Relaxed structures: NbMo3S8

Sheets with different numbers of (100) layers were taken from layered NbMo3S8, stacked as in the bulk. Indices refer to the conventional cell of the ordered crystal (Cm). On the hexagonal axes of the simpler crystal in which Nb and Mo aren't told apart, (100) is of the type {0001}. Each sheet stands free in vacuum, and its atoms and in-plane lattice relaxed.

NbMo3S8 (Cm), relaxed in r2SCAN+D3(BJ):
{"group": "Cm", "cell": {"a": 12.174, "b": 3.224, "c": 11.165, "beta": 98.81}, "sites": [["Mo", "2a", 0.4993, 0, 0.2532], ["Mo", "2a", 0.4997, 0.5, 0.4989], ["Mo", "2a", 0.5, 0, 0.7458], ["Nb", "2a", 0.4994, 0.5, 0.0025], ["S", "2a", 0.127, 0, 0.3557], ["S", "2a", 0.1273, 0, 0.8507], ["S", "2a", 0.1273, 0.5, 0.602], ["S", "2a", 0.1291, 0.5, 0.1099], ["S", "2a", 0.3699, 0, 0.0663], ["S", "2a", 0.3718, 0.5, 0.3134], ["S", "2a", 0.3725, 0, 0.5598], ["S", "2a", 0.3727, 0.5, 0.8078]]}

NbMo3S8 (Cm), relaxed in rVV10:
{"group": "Cm", "cell": {"a": 12.275, "b": 3.269, "c": 11.322, "beta": 98.84}, "sites": [["Mo", "2a", 0.4993, 0, 0.2531], ["Mo", "2a", 0.4997, 0.5, 0.4989], ["Mo", "2a", 0.4999, 0, 0.746], ["Nb", "2a", 0.4994, 0.5, 0.0024], ["S", "2a", 0.1279, 0, 0.3557], ["S", "2a", 0.1281, 0.5, 0.6022], ["S", "2a", 0.1282, 0, 0.8511], ["S", "2a", 0.1299, 0.5, 0.1097], ["S", "2a", 0.3692, 0, 0.066], ["S", "2a", 0.371, 0.5, 0.3133], ["S", "2a", 0.3717, 0, 0.5598], ["S", "2a", 0.3718, 0.5, 0.808]]}

A sheet of NbMo3S8 (Cm), 1 layer, relaxed in r2SCAN+D3(BJ):
12
Lattice="11.1812 0 0 0 3.2271 0 0 0 16.1623" pbc="T T F"
S 7.436 0 6.541
S 4.692 1.614 6.546
S 10.188 1.614 6.524
S 1.914 0 6.553
Mo 5.605 0 8.083
Nb 11.146 0 8.083
Mo 2.849 1.614 8.083
Mo 8.344 1.614 8.083
S 1.914 0 9.613
S 7.436 0 9.625
S 4.692 1.614 9.62
S 10.188 1.614 9.642

A sheet of NbMo3S8 (Cm), 1 layer, relaxed in rVV10:
12
Lattice="11.3167 0 0 0 3.267 0 0 0 16.1623" pbc="T T F"
S 1.935 0 6.529
S 7.527 0 6.518
S 4.747 1.633 6.524
S 10.315 1.633 6.503
Mo 5.672 0 8.083
Nb 11.284 0 8.083
Mo 2.881 1.633 8.083
Mo 8.446 1.633 8.083
S 1.935 0 9.637
S 7.527 0 9.648
S 4.747 1.633 9.642
S 10.315 1.633 9.663

A sheet of NbMo3S8 (Cm), 2 layers, relaxed in r2SCAN+D3(BJ):
24
Lattice="11.175 0 0 0 3.2262 0 0 0 22.2259" pbc="T T F"
S 10.179 1.613 6.535
S 1.914 0 6.571
S 7.426 0 6.562
S 4.684 1.613 6.573
Mo 5.597 0 8.111
Nb 11.14 0 8.096
Mo 2.84 1.613 8.111
Mo 8.338 1.613 8.103
S 1.9 0 9.633
S 7.434 0 9.638
S 4.682 1.613 9.642
S 10.185 1.613 9.652
S 5.625 0 12.591
S 11.133 0 12.576
S 2.847 1.613 12.601
S 8.377 1.613 12.588
Mo 3.785 0 14.121
Mo 9.283 0 14.122
Nb 0.908 1.613 14.131
Mo 6.541 1.613 14.119
S 5.63 0 15.659
S 11.123 0 15.694
S 2.856 1.613 15.661
S 8.372 1.613 15.664

A sheet of NbMo3S8 (Cm), 2 layers, relaxed in rVV10:
24
Lattice="11.3215 0 0 0 3.2686 0 0 0 22.2259" pbc="T T F"
S 1.939 0 6.524
S 7.526 0 6.515
S 4.746 1.634 6.527
S 10.318 1.634 6.488
Mo 5.672 0 8.086
Nb 11.29 0 8.07
Mo 2.876 1.634 8.087
Mo 8.45 1.634 8.078
S 1.924 0 9.633
S 7.535 0 9.637
S 4.744 1.634 9.64
S 10.324 1.634 9.649
S 5.695 0 12.593
S 11.28 0 12.579
S 2.879 1.634 12.602
S 8.486 1.634 12.589
Mo 3.83 0 14.146
Mo 9.404 0 14.147
Mo 6.625 1.634 14.143
Nb 0.92 1.634 14.157
S 5.7 0 15.705
S 11.27 0 15.741
S 2.889 1.634 15.709
S 8.481 1.634 15.712
